Relaxed structures: TaP

A uniaxial stress strained TaP along [001]. Positive strain is tensile. The atoms and the rest of the lattice relaxed, so that the only stress is the imposed one.

TaP (I41md), relaxed in SCAN+rVV10 (VASP):
{"group": "I4_1md", "cell": {"a": 3.307, "c": 11.303}, "sites": [["P", "4a", 0, 0, 0.3331], ["Ta", "4a", 0, 0, 0.7501]]}

TaP (I41md), relaxed in r2SCAN+rVV10 (our DFT code):
{"group": "I4_1md", "cell": {"a": 3.316, "c": 11.377}, "sites": [["P", "4a", 0, 0, 0.3332], ["Ta", "4a", 0, 0, 0.75]]}

TaP (I41md), -2% uniaxial strain along [001], relaxed in r2SCAN (our DFT code):
{"group": "I4_1md", "cell": {"a": 3.338, "c": 11.187}, "sites": [["P", "4a", 0, 0, 0.3327], ["Ta", "4a", 0, 0, 0.7505]]}

TaP (I41md), -2% uniaxial strain along [001], relaxed in PBEsol (our DFT code):
{"group": "I4_1md", "cell": {"a": 3.326, "c": 11.063}, "sites": [["P", "4a", 0, 0, 0.3323], ["Ta", "4a", 0, 0, 0.7509]]}

TaP (I41md), -2% uniaxial strain along [001], relaxed in LDA (GPAW):
{"group": "I4_1md", "cell": {"a": 3.308, "c": 11.005}, "sites": [["P", "4a", 0, 0, 0.3323], ["Ta", "4a", 0, 0, 0.7509]]}

TaP (I41md), -2% uniaxial strain along [001], relaxed in SCAN+rVV10 (VASP):
{"group": "I4_1md", "cell": {"a": 3.324, "c": 11.078}, "sites": [["P", "4a", 0, 0, 0.3325], ["Ta", "4a", 0, 0, 0.7507]]}

TaP (I41md), -2% uniaxial strain along [001], relaxed in r2SCAN+rVV10 (our DFT code):
{"group": "I4_1md", "cell": {"a": 3.333, "c": 11.149}, "sites": [["P", "4a", 0, 0, 0.3326], ["Ta", "4a", 0, 0, 0.7506]]}

TaP (I41md), -2% uniaxial strain along [001], relaxed in HSE06 (our DFT code):
{"group": "I4_1md", "cell": {"a": 3.332, "c": 11.124}, "sites": [["P", "4a", 0, 0, 0.3326], ["Ta", "4a", 0, 0, 0.7506]]}

TaP (I41md), -1% uniaxial strain along [001], relaxed in r2SCAN (our DFT code):
{"group": "I4_1md", "cell": {"a": 3.33, "c": 11.301}, "sites": [["P", "4a", 0, 0, 0.333], ["Ta", "4a", 0, 0, 0.7502]]}

TaP (I41md), -1% uniaxial strain along [001], relaxed in PBEsol (our DFT code):
{"group": "I4_1md", "cell": {"a": 3.317, "c": 11.176}, "sites": [["P", "4a", 0, 0, 0.3326], ["Ta", "4a", 0, 0, 0.7506]]}

TaP (I41md), -1% uniaxial strain along [001], relaxed in LDA (GPAW):
{"group": "I4_1md", "cell": {"a": 3.298, "c": 11.117}, "sites": [["P", "4a", 0, 0, 0.3326], ["Ta", "4a", 0, 0, 0.7506]]}

TaP (I41md), -1% uniaxial strain along [001], relaxed in SCAN+rVV10 (VASP):
{"group": "I4_1md", "cell": {"a": 3.315, "c": 11.191}, "sites": [["P", "4a", 0, 0, 0.3328], ["Ta", "4a", 0, 0, 0.7504]]}

TaP (I41md), -1% uniaxial strain along [001], relaxed in r2SCAN+rVV10 (our DFT code):
{"group": "I4_1md", "cell": {"a": 3.325, "c": 11.263}, "sites": [["P", "4a", 0, 0, 0.3329], ["Ta", "4a", 0, 0, 0.7503]]}

TaP (I41md), -1% uniaxial strain along [001], relaxed in HSE06 (our DFT code):
{"group": "I4_1md", "cell": {"a": 3.323, "c": 11.238}, "sites": [["P", "4a", 0, 0, 0.3329], ["Ta", "4a", 0, 0, 0.7503]]}

TaP (I41md), +1% uniaxial strain along [001], relaxed in r2SCAN (our DFT code):
{"group": "I4_1md", "cell": {"a": 3.313, "c": 11.529}, "sites": [["P", "4a", 0, 0, 0.3335], ["Ta", "4a", 0, 0, 0.7497]]}

TaP (I41md), +1% uniaxial strain along [001], relaxed in PBEsol (our DFT code):
{"group": "I4_1md", "cell": {"a": 3.3, "c": 11.402}, "sites": [["P", "4a", 0, 0, 0.3333], ["Ta", "4a", 0, 0, 0.7499]]}

TaP (I41md), +1% uniaxial strain along [001], relaxed in LDA (GPAW):
{"group": "I4_1md", "cell": {"a": 3.281, "c": 11.342}, "sites": [["P", "4a", 0, 0, 0.3333], ["Ta", "4a", 0, 0, 0.7499]]}

TaP (I41md), +1% uniaxial strain along [001], relaxed in SCAN+rVV10 (VASP):
{"group": "I4_1md", "cell": {"a": 3.298, "c": 11.417}, "sites": [["P", "4a", 0, 0, 0.3334], ["Ta", "4a", 0, 0, 0.7498]]}

TaP (I41md), +1% uniaxial strain along [001], relaxed in r2SCAN+rVV10 (our DFT code):
{"group": "I4_1md", "cell": {"a": 3.308, "c": 11.491}, "sites": [["P", "4a", 0, 0, 0.3335], ["Ta", "4a", 0, 0, 0.7497]]}

TaP (I41md), +1% uniaxial strain along [001], relaxed in HSE06 (our DFT code):
{"group": "I4_1md", "cell": {"a": 3.307, "c": 11.465}, "sites": [["P", "4a", 0, 0, 0.3334], ["Ta", "4a", 0, 0, 0.7498]]}

TaP (I41md), +2% uniaxial strain along [001], relaxed in r2SCAN (our DFT code):
{"group": "I4_1md", "cell": {"a": 3.304, "c": 11.643}, "sites": [["P", "4a", 0, 0, 0.3337], ["Ta", "4a", 0, 0, 0.7495]]}

TaP (I41md), +2% uniaxial strain along [001], relaxed in PBEsol (our DFT code):
{"group": "I4_1md", "cell": {"a": 3.291, "c": 11.515}, "sites": [["P", "4a", 0, 0, 0.3336], ["Ta", "4a", 0, 0, 0.7496]]}

TaP (I41md), +2% uniaxial strain along [001], relaxed in LDA (GPAW):
{"group": "I4_1md", "cell": {"a": 3.272, "c": 11.454}, "sites": [["P", "4a", 0, 0, 0.3336], ["Ta", "4a", 0, 0, 0.7496]]}

TaP (I41md), +2% uniaxial strain along [001], relaxed in SCAN+rVV10 (VASP):
{"group": "I4_1md", "cell": {"a": 3.29, "c": 11.53}, "sites": [["P", "4a", 0, 0, 0.3336], ["Ta", "4a", 0, 0, 0.7496]]}

TaP (I41md), +2% uniaxial strain along [001], relaxed in r2SCAN+rVV10 (our DFT code):
{"group": "I4_1md", "cell": {"a": 3.299, "c": 11.604}, "sites": [["P", "4a", 0, 0, 0.3337], ["Ta", "4a", 0, 0, 0.7495]]}

TaP (I41md), +2% uniaxial strain along [001], relaxed in HSE06 (our DFT code):
{"group": "I4_1md", "cell": {"a": 3.299, "c": 11.578}, "sites": [["P", "4a", 0, 0, 0.3337], ["Ta", "4a", 0, 0, 0.7495]]}

TaP (I41md), +2% uniaxial strain along [001], other dimensions held, relaxed in r2SCAN (our DFT code):
{"group": "I4_1md", "cell": {"a": 3.321, "c": 11.643}, "sites": [["P", "4a", 0, 0, 0.3337], ["Ta", "4a", 0, 0, 0.7495]]}

TaP (I41md), +2% uniaxial strain along [001], other dimensions held, relaxed in PBEsol (our DFT code):
{"group": "I4_1md", "cell": {"a": 3.308, "c": 11.515}, "sites": [["P", "4a", 0, 0, 0.3335], ["Ta", "4a", 0, 0, 0.7497]]}

TaP (I41md), +2% uniaxial strain along [001], other dimensions held, relaxed in LDA (GPAW):
{"group": "I4_1md", "cell": {"a": 3.29, "c": 11.454}, "sites": [["P", "4a", 0, 0, 0.3335], ["Ta", "4a", 0, 0, 0.7497]]}

TaP (I41md), +2% uniaxial strain along [001], other dimensions held, relaxed in SCAN+rVV10 (VASP):
{"group": "I4_1md", "cell": {"a": 3.307, "c": 11.53}, "sites": [["P", "4a", 0, 0, 0.3335], ["Ta", "4a", 0, 0, 0.7497]]}

TaP (I41md), +2% uniaxial strain along [001], other dimensions held, relaxed in r2SCAN+rVV10 (our DFT code):
{"group": "I4_1md", "cell": {"a": 3.316, "c": 11.604}, "sites": [["P", "4a", 0, 0, 0.3336], ["Ta", "4a", 0, 0, 0.7496]]}

TaP (I41md), +2% uniaxial strain along [001], other dimensions held, relaxed in HSE06 (our DFT code):
{"group": "I4_1md", "cell": {"a": 3.315, "c": 11.578}, "sites": [["P", "4a", 0, 0, 0.3336], ["Ta", "4a", 0, 0, 0.7496]]}
